Relaxed structures: AuSn3Te4

One point defect at a time was put into AuSn3Te4: Te vacancy (site 3 of 4); C interstitial. The perfect cell has 32 atoms. Its lattice was held, and the atoms relaxed.

A neutral Te vacancy (site 3 of 4) in AuSn3Te4 (R3m), 32-atom cell, relaxed in r2SCAN:
{"group": "R3m", "cell": {"a": 8.774, "c": 46.18}, "sites": [["Au", "3a", 0, 0, 0.0054], ["Au", "9b", 0.1819, 0.3637, 0.3336], ["Sn", "3a", 0, 0, 0.1809], ["Sn", "3a", 0, 0, 0.6007], ["Sn", "3a", 0, 0, 0.7602], ["Sn", "9b", 0.1689, 0.3378, 0.514], ["Sn", "9b", 0.1733, 0.3466, 0.0949], ["Sn", "9b", 0.1767, 0.3535, 0.9345], ["Te", "3a", 0, 0, 0.0639], ["Te", "3a", 0, 0, 0.3083], ["Te", "3a", 0, 0, 0.884], ["Te", "9b", 0.0003, 0.5001, 0.8956], ["Te", "9b", 0.1669, 0.3337, 0.8108], ["Te", "9b", 0.1674, 0.3348, 0.3916], ["Te", "9b", 0.1727, 0.3455, 0.6428]]}

A neutral Te vacancy (site 3 of 4) in AuSn3Te4 (R3m), 32-atom cell, relaxed in PBEsol:
{"group": "R3m", "cell": {"a": 8.694, "c": 44.94}, "sites": [["Au", "3a", 0, 0, 0.9915], ["Au", "9b", 0.0177, 0.5089, 0.0017], ["Sn", "3a", 0, 0, 0.2387], ["Sn", "3a", 0, 0, 0.3969], ["Sn", "3a", 0, 0, 0.8179], ["Sn", "9b", 0.0133, 0.5066, 0.4004], ["Sn", "9b", 0.0228, 0.5114, 0.2362], ["Sn", "9b", 0.168, 0.3359, 0.1533], ["Te", "3a", 0, 0, 0.1152], ["Te", "3a", 0, 0, 0.6917], ["Te", "3a", 0, 0, 0.9327], ["Te", "9b", 0.0004, 0.5002, 0.5235], ["Te", "9b", 0.0019, 0.5009, 0.9419], ["Te", "9b", 0.003, 0.5015, 0.1058], ["Te", "9b", 0.0192, 0.5096, 0.69]]}

A neutral C interstitial in AuSn3Te4 (R3m), 32-atom cell, relaxed in r2SCAN:
33
Lattice="-4.3872 -7.5988 0 -8.7743 0 0 4.3872 2.5329 -15.3932" pbc="T T T"
Te -2.194 -3.917 -14.261
Te -6.581 -3.769 -14.265
Te -4.478 -0.051 -14.193
Te 0.09 -0.051 -14.193
Sn 2.194 1.318 -12.379
Sn -4.385 -2.613 -12.272
Sn -0.002 -2.613 -12.272
Sn -2.194 1.246 -12.256
Te -8.787 -5.126 -10.517
Te -4.375 -5.126 -10.517
Te -6.581 -1.329 -10.533
Te -2.194 -1.314 -10.517
Sn -6.581 -3.83 -8.431
Sn -4.38 -0.104 -8.399
Sn -0.008 -0.104 -8.399
Sn -2.194 -3.859 -8.33
Te -6.581 -6.406 -6.737
Te -8.766 -2.6 -6.694
Te -4.395 -2.6 -6.694
Te -10.968 -6.403 -6.608
Sn -8.812 -5.217 -4.543
Sn -4.349 -5.217 -4.543
Sn -2.194 -1.36 -4.475
Sn -6.581 -1.475 -4.07
Te -2.194 -3.897 -2.864
Te -4.35 -0.047 -2.807
Te -0.037 -0.047 -2.807
Te -6.581 -4.723 -2.375
C -6.581 -2.723 -2.23
Au -6.581 -1.948 -0.379
Au -2.194 -3.823 -0.171
Au -8.749 -0.03 -0.044
Au -4.413 -0.03 -0.044

A neutral C interstitial in AuSn3Te4 (R3m), 32-atom cell, relaxed in PBEsol:
33
Lattice="-4.347 -7.5292 0 -8.694 0 0 4.347 2.5097 -14.98" pbc="T T T"
Au -4.357 2.48 -14.956
Au 0.01 2.48 -14.956
Te -6.521 -3.732 -13.857
Te -2.173 -3.742 -13.945
Te -4.377 -0.106 -13.851
Te 0.03 -0.106 -13.851
Sn 2.173 1.316 -12.143
Sn -2.174 1.209 -11.963
Sn -4.345 -2.612 -11.9
Sn -0.002 -2.612 -11.9
Te -8.722 -5.098 -10.156
Te -4.319 -5.098 -10.156
Te -6.521 -1.286 -10.202
Te -2.174 -1.32 -10.165
Sn -6.521 -3.81 -8.238
Sn -4.342 -0.121 -8.187
Sn -0.005 -0.121 -8.187
Sn -2.173 -3.827 -8.104
Te -6.521 -6.354 -6.511
Te -10.868 -6.385 -6.391
Te -8.652 -2.578 -6.403
Te -4.389 -2.578 -6.403
Sn -8.722 -5.169 -4.483
Sn -4.319 -5.169 -4.483
Sn -2.174 -1.34 -4.413
Sn -6.521 -1.426 -4.064
Te -2.174 -3.867 -2.814
Te -4.296 -0.049 -2.717
Te -0.051 -0.049 -2.717
Te -6.521 -4.709 -2.326
C -6.521 -2.709 -2.246
Au -6.521 -1.754 -0.488
Au -2.174 -3.795 -0.163
